Relaxed structures: PtAg

A uniaxial stress strained PtAg along [0001]. Positive strain is tensile. The atoms and the rest of the lattice relaxed, so that the only stress is the imposed one.

PtAg (P-6m2), +0.75% uniaxial strain along [0001], relaxed in PBEsol (Quantum ESPRESSO):
{"group": "P-6m2", "cell": {"a": 2.752, "c": 4.79}, "sites": [["Ag", "1c", "1/3", "2/3", 0], ["Pt", "1f", "2/3", "1/3", 0.5]]}

PtAg (P-6m2), +1.5% uniaxial strain along [0001], relaxed in PBEsol (Quantum ESPRESSO):
{"group": "P-6m2", "cell": {"a": 2.748, "c": 4.825}, "sites": [["Ag", "1c", "1/3", "2/3", 0], ["Pt", "1f", "2/3", "1/3", 0.5]]}

PtAg (P-6m2), +2.25% uniaxial strain along [0001], relaxed in PBEsol (Quantum ESPRESSO):
{"group": "P-6m2", "cell": {"a": 2.744, "c": 4.861}, "sites": [["Ag", "1c", "1/3", "2/3", 0], ["Pt", "1f", "2/3", "1/3", 0.5]]}

PtAg (P-6m2), +2.25% uniaxial strain along [0001], other dimensions held, relaxed in PBEsol (Quantum ESPRESSO):
{"group": "P-6m2", "cell": {"a": 2.757, "c": 4.861}, "sites": [["Ag", "1c", "1/3", "2/3", 0], ["Pt", "1f", "2/3", "1/3", 0.5]]}
